Crystal record: LiVOF2 (C2/c)

The starting structure is Materials Project mp-759150.

Method
VASP relaxed the atoms and the lattice in PBE+U, with PBE PAW potentials (Li_sv, O, F, V_pv), a 520 eV cutoff, Gaussian smearing of 0.05 eV, U = 3.25 eV on V d and 4×4×4 k-points along the computed cell's own vectors. r2SCAN was run once at that geometry, with no U, from the same starting spins. The spins are collinear and spin–orbit coupling is left out, so no moment has an orbital part. An atom's moment is the part within a sphere round it, so the atoms' moments needn't add up to the cell's. In a test, such moments on V to Ni lay typically 0.2 to 0.4 μB from measured ordered moments. In a test, a search of spin orders like the one below ended with antiparallel spins for three in four known antiferromagnets, and with parallel ones for seven in eight ferromagnets.

Computing times, on virtual CPUs of a shared Intel Xeon server
Method | k-points | Work | Runs | Total CPU time
PBE+U (VASP) | 4×4×4 | 1 cell of 20 atoms, relaxed | 12 | 6.5 h
r2SCAN (VASP) | 4×4×4 | 1 cell of 20 atoms, fixed geometry | 1 | 84 min
A total includes any relaxation, mostly from another method's geometry, and further runs for band edges, spin states, other properties or references, whose cells and meshes can differ.

The PBE+U formation energy is against the pure elements, each relaxed by the same method but with no U on V. It includes the fitted corrections of Wang et al. (2021) that the Materials Project uses: −0.687 eV for each O, −0.462 eV for each F and −1.700 eV for each V. In a test on known compounds, such values lay typically 0.05 eV per atom from measured enthalpies, and over 0.18 in one case of ten. It doesn't show whether the crystal is stable against other compounds.

Structure
The crystal is monoclinic (C2/c). Its 20-atom cell in extended XYZ format, in Å:
20
Lattice="4.8777 -4.45 -0.0082 4.8777 4.45 -0.0082 -0.783 0 5.2624" pbc="T T T"
Li 6.511 0.771 1.679
Li 6.119 -0.771 4.31
Li 2.853 0.771 0.936
Li 2.462 -0.771 3.567
O 8.432 0.804 2.019
O 8.041 -0.804 4.65
O 0.932 0.804 0.596
O 0.54 -0.804 3.227
F 5.988 -0.778 0.714
F 5.867 2.209 0.588
F 5.596 0.778 3.345
F 5.475 -2.209 3.22
F 3.497 2.209 2.026
F 3.376 -0.778 1.901
F 3.106 -2.209 4.658
F 2.985 0.778 4.532
V 4.682 3.755 1.307
V 4.682 -2.162 1.307
V 4.29 2.162 3.939
V 4.29 -3.755 3.939

Spin moments in μB, in the same order of atoms:
PBE+U: 0.00 0.00 0.00 0.00 −0.01 0.01 −0.01 0.01 0.00 0.00 0.00 0.00 0.00 0.00 0.00 0.00 1.86 1.90 −1.90 −1.86
r2SCAN: 0.00 0.00 0.00 0.00 −0.01 0.01 −0.01 0.01 0.00 −0.01 0.00 0.01 −0.01 0.00 0.01 0.00 1.78 1.86 −1.86 −1.78

Results
Net spin moment of the 20-atom cell: PBE+U gives 0.00 μB, r2SCAN gives 0.00 μB
Formation energy: PBE+U gives −2.984 eV/atom
Volume: PBE+U gives 11.42 Å³ per atom

In PBE+U the state given has antiparallel spins that cancel, and a gap at the computed k-points. Its spins started with sizes of 3 μB on V. The crystal was first relaxed from a start with parallel spins, and two other patterns of signs were then tried at that geometry. The lower lay 126 meV per atom of V below the first state, so it was relaxed in its turn and is the one given. The first had parallel spins, with a net moment of 8.00 μB for this cell. An order that wasn't tried may lie lower. The relaxation kept the symmetry of the atoms and their starting spins. Any distortions of under 0.02 Å were then averaged out.